CaIn2Si2O8 (P-3c1)

This crystal was built from CaGa2Si2O8 (P-3c1; itself made from CaAl2Si2O8 by substitution) by replacing Ga by In.

How was it computed?
PBE: plane-wave DFT (VASP), gave the structure
PBEsol0: hybrid DFT (VASP), at the PBE geometry
MACE-MPA-0: machine-learned potential, relaxed for itself
rSCAN: meta-GGA DFT (VASP), at the PBE geometry

Computing times, on virtual CPUs of a shared server
Method | k-points | One run
PBE (VASP) | 5×5×2 | 3.8 min on 4 CPUs
rSCAN (VASP) | 5×5×2 | 7.3 min on 8 CPUs
PBEsol0 (VASP) | 3×3×1 | 8.5 min on 8 CPUs
MACE-MPA-0 | n/a | 1.1 s on 1 CPU
One run is the wall time to compute the 26-atom cell from scratch, at fixed geometry with those k-points, plus any analysis of its bands, orbitals and charges, which differs between methods.

A machine-learned potential finds that this structure, once disturbed, distorts and gains at least 11 meV per atom.

Where are the atoms?
Trigonal, P-3c1 (No. 165), with a = 5.395 Å, c = 15.761 Å
O 12g (0.0407, 0.6593, 0.0900), 4d (1/3, 2/3, 0.2278)
Si 4d (1/3, 2/3, 0.1257)
Ca 2b (0, 0, 0)
In 4d (2/3, 1/3, 0.1452)

Ca has 6 O at 2.42 Å; In has 4 O at 2.00 to 2.09 Å; Si has 4 O at 1.61 to 1.66 Å.

What is known of its stability?
At 0 K, MACE-MPA-0 finds no imaginary vibration at the zone centre.

What does the calculation predict?
Property | Method and value
Band gap (eV) | PBE gives 2.73, PBEsol0 gives 5.12, rSCAN gives 3.25
Formation energy (eV/atom) | PBE gives −2.356, MACE-MPA-0 gives −2.524
Volume per atom (Å³) | PBE gives 15.28, MACE-MPA-0 gives 15.32
Bulk modulus (GPa) | MACE-MPA-0 gives 83
Harmonic-mean electron mass (m_e) | PBE gives 0.460

In PBE the gap is direct; the valence edge is mainly O p; the conduction edge is mainly In s, O s and O p.